Relaxed structures: ZrTaNbN3

Biaxial strain was applied to ZrTaNbN3 in the (001) plane. Positive strain is tensile. Indices refer to the conventional cell of the ordered crystal (Imm2). The atoms and the rest of the lattice relaxed, so that the only stress is the imposed one.

ZrTaNbN3 (Imm2), unstable to distortion according to a learned potential, relaxed in r2SCAN (VASP):
{"group": "Imm2", "cell": {"a": 3.147, "b": 4.438, "c": 9.616}, "sites": [["N", "2a", 0, 0, 0.3261], ["N", "2a", 0, 0, 0.6775], ["N", "2a", 0, 0, 0.9997], ["Nb", "2b", 0, 0.5, 0.9904], ["Ta", "2b", 0, 0.5, 0.3462], ["Zr", "2b", 0, 0.5, 0.6602]]}

ZrTaNbN3 (Imm2), unstable to distortion according to a learned potential, relaxed in LDA (VASP):
{"group": "Imm2", "cell": {"a": 3.109, "b": 4.409, "c": 9.402}, "sites": [["N", "2a", 0, 0, 0.3334], ["N", "2a", 0, 0, 0.6722], ["N", "2a", 0, 0, 0.9952], ["Nb", "2b", 0, 0.5, 0.9985], ["Ta", "2b", 0, 0.5, 0.3378], ["Zr", "2b", 0, 0.5, 0.6629]]}

ZrTaNbN3 (Imm2), -1.2% biaxial strain in the (001) plane, relaxed in r2SCAN (VASP):
{"group": "Imm2", "cell": {"a": 3.108, "b": 4.388, "c": 9.736}, "sites": [["N", "2a", 0, 0, 0.0004], ["N", "2a", 0, 0, 0.3249], ["N", "2a", 0, 0, 0.6789], ["Nb", "2b", 0, 0.5, 0.9891], ["Ta", "2b", 0, 0.5, 0.3478], ["Zr", "2b", 0, 0.5, 0.659]]}

ZrTaNbN3 (Imm2), -1.2% biaxial strain in the (001) plane, relaxed in LDA (VASP):
{"group": "Imm2", "cell": {"a": 3.073, "b": 4.356, "c": 9.496}, "sites": [["N", "2a", 0, 0, 0.3328], ["N", "2a", 0, 0, 0.6725], ["N", "2a", 0, 0, 0.9956], ["Nb", "2b", 0, 0.5, 0.998], ["Ta", "2b", 0, 0.5, 0.3387], ["Zr", "2b", 0, 0.5, 0.6625]]}

ZrTaNbN3 (Imm2), +1.2% biaxial strain in the (001) plane, relaxed in r2SCAN (VASP):
{"group": "Imm2", "cell": {"a": 3.184, "b": 4.495, "c": 9.479}, "sites": [["N", "2a", 0, 0, 0.3288], ["N", "2a", 0, 0, 0.6755], ["N", "2a", 0, 0, 0.9972], ["Nb", "2b", 0, 0.5, 0.9944], ["Ta", "2b", 0, 0.5, 0.3427], ["Zr", "2b", 0, 0.5, 0.6614]]}

ZrTaNbN3 (Imm2), +1.2% biaxial strain in the (001) plane, relaxed in LDA (VASP):
{"group": "Imm2", "cell": {"a": 3.147, "b": 4.462, "c": 9.294}, "sites": [["N", "2a", 0, 0, 0.3348], ["N", "2a", 0, 0, 0.6717], ["N", "2a", 0, 0, 0.994], ["Nb", "2b", 0, 0.5, 0.0004], ["Ta", "2b", 0, 0.5, 0.3356], ["Zr", "2b", 0, 0.5, 0.6636]]}

ZrTaNbN3 (Imm2), +2.4% biaxial strain in the (001) plane, relaxed in r2SCAN (VASP):
{"group": "Imm2", "cell": {"a": 3.221, "b": 4.548, "c": 9.355}, "sites": [["N", "2a", 0, 0, 0.3312], ["N", "2a", 0, 0, 0.6745], ["N", "2a", 0, 0, 0.9952], ["Nb", "2b", 0, 0.5, 0.9976], ["Ta", "2b", 0, 0.5, 0.3393], ["Zr", "2b", 0, 0.5, 0.6622]]}

ZrTaNbN3 (Imm2), +2.4% biaxial strain in the (001) plane, relaxed in LDA (VASP):
{"group": "Imm2", "cell": {"a": 3.185, "b": 4.515, "c": 9.195}, "sites": [["N", "2a", 0, 0, 0.336], ["N", "2a", 0, 0, 0.6713], ["N", "2a", 0, 0, 0.993], ["Nb", "2b", 0, 0.5, 0.0021], ["Ta", "2b", 0, 0.5, 0.3336], ["Zr", "2b", 0, 0.5, 0.664]]}

ZrTaNbN3 (Imm2), +2.4% biaxial strain in the (001) plane, other dimensions held, relaxed in r2SCAN (VASP):
{"group": "Imm2", "cell": {"a": 3.221, "b": 4.548, "c": 9.6}, "sites": [["N", "2a", 0, 0, 0.3265], ["N", "2a", 0, 0, 0.6776], ["N", "2a", 0, 0, 0.9988], ["Nb", "2b", 0, 0.5, 0.9906], ["Ta", "2b", 0, 0.5, 0.3459], ["Zr", "2b", 0, 0.5, 0.6606]]}

ZrTaNbN3 (Imm2), +2.4% biaxial strain in the (001) plane, other dimensions held, relaxed in LDA (VASP):
{"group": "Imm2", "cell": {"a": 3.185, "b": 4.515, "c": 9.399}, "sites": [["N", "2a", 0, 0, 0.3342], ["N", "2a", 0, 0, 0.6724], ["N", "2a", 0, 0, 0.9941], ["Nb", "2b", 0, 0.5, 0.9995], ["Ta", "2b", 0, 0.5, 0.3365], ["Zr", "2b", 0, 0.5, 0.6633]]}
